Relaxed structures: PtNiAl2

Films of PtNiAl2 with (100) faces were cut to different thicknesses. Each has the bulk's composition, and bare surfaces. Indices refer to the conventional cell of the ordered crystal (Pmn21). The in-plane lattice was held at the bulk's, and all atoms relaxed.

The (100) surface of PtNiAl2 (Pmn21), 4.1 Å film, relaxed in PBEsol (VASP):
8
Lattice="5.1322 0 0 0 5.1453 0 0 0 15.0608" pbc="T T F"
Al 4.267 0.59 6.382
Al 1.767 2.016 6.396
Pt 4.572 3.176 6.627
Ni 2.078 4.508 6.686
Pt 0.56 0.604 8.434
Ni 3.054 1.936 8.375
Al 0.865 3.163 8.679
Al 3.365 4.589 8.665

The (100) surface of PtNiAl2 (Pmn21), 6.2 Å film, relaxed in PBEsol (VASP):
12
Lattice="5.1322 0 0 0 5.1453 0 0 0 17.1216" pbc="T T F"
Al 4.524 0.554 6.495
Al 1.935 2.075 6.501
Pt 4.253 3.216 6.552
Ni 1.702 4.485 6.598
Pt 0.94 0.9 8.561
Ni 3.488 1.58 8.561
Al 0.532 3.398 8.561
Al 3.072 4.334 8.561
Ni 1.702 4.485 10.524
Al 4.524 0.554 10.627
Al 1.935 2.075 10.62
Pt 4.253 3.216 10.569

The (100) surface of PtNiAl2 (Pmn21), 8.2 Å film, relaxed in PBEsol (VASP):
16
Lattice="5.1322 0 0 0 5.1453 0 0 0 19.1824" pbc="T T F"
Al 4.584 0.61 6.499
Al 1.98 2.037 6.51
Pt 4.248 3.263 6.534
Ni 1.663 4.439 6.572
Al 3.081 4.427 8.535
Pt 1.016 0.821 8.594
Ni 3.551 1.685 8.572
Al 0.523 3.299 8.58
Al 4.61 0.726 10.602
Al 2.052 1.854 10.648
Pt 4.116 3.394 10.588
Ni 1.581 4.258 10.61
Pt 0.884 0.69 12.648
Ni 3.469 1.867 12.611
Al 0.548 3.183 12.683
Al 3.152 4.61 12.672
